Relaxed structures: MoWS2Te2

One point defect at a time was put into MoWS2Te2: S-on-Te antisite; W vacancy. The perfect cell has 24 atoms. Its lattice was held, and the atoms relaxed.

A neutral S-on-Te antisite in MoWS2Te2 (P-6m2), 24-atom cell, relaxed in rev-vdW-DF2 (VASP):
{"group": "P3m1", "cell": {"a": 6.667, "c": 13.303}, "sites": [["Mo", "1c", "2/3", "1/3", 0.0025], ["Mo", "3d", 0.1625, 0.3249, 0.0028], ["S", "1a", 0, 0, 0.1147], ["S", "1c", "2/3", "1/3", 0.3856], ["S", "1c", "2/3", "1/3", 0.6148], ["S", "3d", 0.1662, 0.3325, 0.3854], ["S", "3d", 0.1669, 0.3337, 0.6148], ["Te", "1a", 0, 0, 0.855], ["Te", "3d", 0.0005, 0.5003, 0.1448], ["Te", "3d", 0.0012, 0.5006, 0.8612], ["W", "1a", 0, 0, 0.5004], ["W", "3d", 0.0001, 0.5, 0.5]]}

A neutral W vacancy in MoWS2Te2 (P-6m2), 24-atom cell, spin-polarized, relaxed in rev-vdW-DF2 (VASP):
{"group": "P-6m2", "cell": {"a": 6.667, "c": 13.303}, "sites": [["Mo", "1e", "2/3", "1/3", 0], ["Mo", "3j", 0.1669, 0.3339, 0], ["S", "2i", "2/3", "1/3", 0.3895], ["S", "6n", 0.1734, 0.3469, 0.3844], ["Te", "2g", 0, 0, 0.1433], ["Te", "6n", 0.5001, 0.0002, 0.1441], ["W", "3k", 0.0188, 0.5094, 0.5]]}
